Computed properties of AuCu5Cl6 (P3m1)

AuCu5Cl6 was derived from AuCu5I6 (P3m1; itself made from CuI by substitution) by replacing I by Cl.

We optimised the atoms and lattice with plane-wave PBEsol in GPAW, keeping the symmetry. For comparison we relaxed it with the machine-learned potential SevenNet-0.

Computing times, on virtual CPUs of a shared server
Method | k-points | One run
PBEsol (GPAW) | 8×8×1 | 1.9 min on 2 CPUs
SevenNet-0 | n/a | under 1 s on 1 CPU
One run is the wall time to compute the 12-atom cell from scratch, at fixed geometry with those k-points, plus any analysis of its bands, orbitals and charges, which differs between methods.

A machine-learned potential finds that this structure, once disturbed, distorts and gains at least 55 meV per atom.

{"space_group": "P3m1 (No. 156)", "abc_angstrom": [3.701, 3.701, 19.677], "angles": [90, 90, 120], "sites": [["Cu", "1b", 0.3333, 0.6667, 0.2823], ["Cu", "1a", 0, 0, 0.1226], ["Cu", "1a", 0, 0, 0.4419], ["Cu", "1b", 0.3333, 0.6667, 0.9627], ["Cu", "1a", 0, 0, 0.8025], ["Cl", "1b", 0.3333, 0.6667, 0.1677], ["Cl", "1a", 0, 0, 0.008], ["Cl", "1b", 0.3333, 0.6667, 0.4871], ["Cl", "1a", 0, 0, 0.3275], ["Cl", "1b", 0.3333, 0.6667, 0.8483], ["Cl", "1a", 0, 0, 0.6897], ["Au", "1b", 0.3333, 0.6667, 0.6097]]}

Cu has 4 Cl at 2.22 to 2.32 Å; Au has 4 Cl at 2.41 to 2.65 Å.

Method | Band gap (eV) | Formation energy (eV/atom) | Volume per atom (Å³)
PBEsol | 0.09 | −0.326 | 19.45
SevenNet-0 | n/a | −0.365 | 20.72

The PBEsol gap is so narrow that the bands may be crossed or inverted. The tight-binding model GFN1-xTB disagrees on the band gap, giving 0.57 eV. Local-orbital LDA in the program SIESTA disagrees on the band gap, giving 0.37 eV.

At 0 K, SevenNet-0 finds it unstable, with imaginary vibration at the zone centre (down to 84i cm⁻¹).